Relaxed structures: Zr4N5

Films of Zr4N5 with (100) faces were cut to different thicknesses. Each has the bulk's composition, and bare surfaces. The in-plane lattice was held at the bulk's, and all atoms relaxed.

The (100) surface of Zr4N5 (I4/m), 3.6 Å film, relaxed in r2SCAN:
9
Lattice="4.458 0 0 0 7.2616 0 0 0 16.0125" pbc="T T F"
N 2.229 7.254 6.444
Zr 0 7.255 6.49
N 0 1.342 8
Zr 2.229 1.687 8.002
N 2.229 3.631 8.006
Zr 2.229 5.574 8.01
N 0 5.919 8.012
Zr 0 0.007 9.523
N 2.229 0.007 9.568

The (100) surface of Zr4N5 (I4/m), 3.6 Å film, relaxed in PBEsol:
9
Lattice="4.4452 0 0 0 7.1898 0 0 0 16.0125" pbc="T T F"
Zr 0 7.189 6.499
N 2.223 7.188 6.454
N 0 1.34 8.005
Zr 2.223 1.655 8.005
N 2.223 3.595 8.006
Zr 2.223 5.535 8.007
N 0 5.85 8.007
Zr 0 0.001 9.514
N 2.223 0.002 9.558

The (100) surface of Zr4N5 (I4/m), 7.2 Å film, relaxed in r2SCAN:
18
Lattice="4.458 0 0 0 7.2616 0 0 0 19.6073" pbc="T T F"
N 2.229 6.586 6.596
Zr 0 6.561 6.692
N 0 1.236 7.169
Zr 2.229 1.583 7.284
N 2.229 3.543 8.152
Zr 2.229 5.58 8.619
N 0 5.935 8.69
N 2.229 0.849 9.177
Zr 0 0.766 9.497
Zr 2.229 2.865 10.111
N 0 2.781 10.43
N 2.229 4.957 10.917
Zr 0 5.313 10.989
N 0 0.088 11.455
Zr 0 2.047 12.323
N 2.229 2.395 12.438
Zr 2.229 4.332 12.915
N 0 4.306 13.011

The (100) surface of Zr4N5 (I4/m), 7.2 Å film, relaxed in PBEsol:
18
Lattice="4.4452 0 0 0 7.1898 0 0 0 19.6073" pbc="T T F"
N 2.223 6.521 6.62
Zr 0 6.486 6.716
N 0 1.226 7.195
Zr 2.223 1.554 7.304
N 2.223 3.507 8.164
Zr 2.223 5.554 8.646
N 0 5.857 8.698
N 2.223 0.814 9.193
Zr 0 0.762 9.497
Zr 2.223 2.833 10.11
N 0 2.781 10.414
N 2.223 4.928 10.909
Zr 0 5.231 10.961
N 0 0.088 11.444
Zr 0 2.041 12.303
N 2.223 2.369 12.413
Zr 2.223 4.299 12.891
N 0 4.263 12.987

The (100) surface of Zr4N5 (I4/m), 10.8 Å film, relaxed in r2SCAN:
27
Lattice="4.458 0 0 0 7.2616 0 0 0 23.2021" pbc="T T F"
N 2.229 6.638 6.537
Zr 0 6.629 6.654
N 0 1.255 7.241
Zr 2.229 1.598 7.331
N 2.229 3.516 8.123
Zr 2.229 5.518 8.507
N 0 5.931 8.631
N 2.229 0.846 9.242
Zr 0 0.734 9.582
Zr 2.229 2.856 10.174
N 0 2.797 10.329
N 2.229 4.942 10.731
Zr 0 5.129 10.769
N 0 0 11.601
Zr 0 2.133 12.433
N 2.229 2.32 12.471
N 0 4.464 12.873
Zr 2.229 4.405 13.028
Zr 0 6.528 13.62
N 2.229 6.415 13.96
N 0 1.331 14.571
Zr 2.229 1.743 14.695
N 2.229 3.746 15.079
Zr 2.229 5.663 15.871
N 0 6.006 15.962
Zr 0 0.633 16.548
N 2.229 0.624 16.665

The (100) surface of Zr4N5 (I4/m), 10.8 Å film, relaxed in PBEsol:
27
Lattice="4.4452 0 0 0 7.1898 0 0 0 23.2021" pbc="T T F"
N 2.223 6.578 6.578
Zr 0 6.557 6.693
N 0 1.249 7.287
Zr 2.223 1.572 7.368
N 2.223 3.486 8.155
Zr 2.223 5.491 8.553
N 0 5.862 8.653
N 2.223 0.816 9.272
Zr 0 0.734 9.591
Zr 2.223 2.825 10.192
N 0 2.786 10.328
N 2.223 4.911 10.748
Zr 0 5.067 10.773
N 0 0 11.601
Zr 0 2.123 12.429
N 2.223 2.279 12.454
N 0 4.404 12.874
Zr 2.223 4.365 13.01
Zr 0 6.456 13.611
N 2.223 6.374 13.931
N 0 1.328 14.549
Zr 2.223 1.699 14.649
N 2.223 3.704 15.047
Zr 2.223 5.618 15.834
N 0 5.941 15.915
Zr 0 0.633 16.509
N 2.223 0.612 16.624

The (100) surface of Zr4N5 (I4/m), 14.4 Å film, relaxed in r2SCAN:
36
Lattice="4.458 0 0 0 7.2616 0 0 0 26.7969" pbc="T T F"
N 2.229 6.63 6.525
Zr 0 6.621 6.638
N 0 1.247 7.228
Zr 2.229 1.607 7.315
N 2.229 3.528 8.087
Zr 2.229 5.517 8.495
N 0 5.933 8.621
N 2.229 0.862 9.22
Zr 0 0.736 9.552
Zr 2.229 2.882 10.166
N 0 2.778 10.282
N 2.229 4.938 10.708
Zr 0 5.177 10.792
N 0 7.218 11.557
Zr 0 2.189 12.385
N 2.229 2.313 12.389
N 0 4.413 12.885
Zr 2.229 4.388 13.163
Zr 0 6.504 13.634
N 2.229 6.479 13.912
N 0 1.318 14.408
Zr 2.229 1.441 14.412
N 2.229 3.674 15.24
Zr 2.229 5.716 16.005
N 0 5.954 16.089
N 2.229 0.853 16.515
Zr 0 0.749 16.631
Zr 2.229 2.895 17.245
N 0 2.769 17.577
N 2.229 4.959 18.175
Zr 0 5.376 18.302
N 0 0.103 18.71
Zr 0 2.023 19.482
N 2.229 2.384 19.569
Zr 2.229 4.271 20.159
N 0 4.262 20.272

The (100) surface of Zr4N5 (I4/m), 14.4 Å film, relaxed in PBEsol:
36
Lattice="4.4452 0 0 0 7.1898 0 0 0 26.7969" pbc="T T F"
N 2.223 6.566 6.591
Zr 0 6.544 6.699
N 0 1.241 7.281
Zr 2.223 1.579 7.364
N 2.223 3.501 8.139
Zr 2.223 5.499 8.571
N 0 5.863 8.664
N 2.223 0.829 9.261
Zr 0 0.735 9.584
Zr 2.223 2.852 10.186
N 0 2.782 10.302
N 2.223 4.913 10.772
Zr 0 5.11 10.822
N 0 7.164 11.579
Zr 0 2.148 12.384
N 2.223 2.278 12.394
N 0 4.365 12.907
Zr 2.223 4.356 13.118
Zr 0 6.428 13.679
N 2.223 6.42 13.889
N 0 1.317 14.403
Zr 2.223 1.447 14.413
N 2.223 3.621 15.218
Zr 2.223 5.674 15.975
N 0 5.872 16.025
N 2.223 0.813 16.495
Zr 0 0.743 16.611
Zr 2.223 2.859 17.213
N 0 2.766 17.535
N 2.223 4.922 18.133
Zr 0 5.286 18.226
N 0 0.094 18.658
Zr 0 2.016 19.433
N 2.223 2.354 19.516
Zr 2.223 4.241 20.098
N 0 4.219 20.206
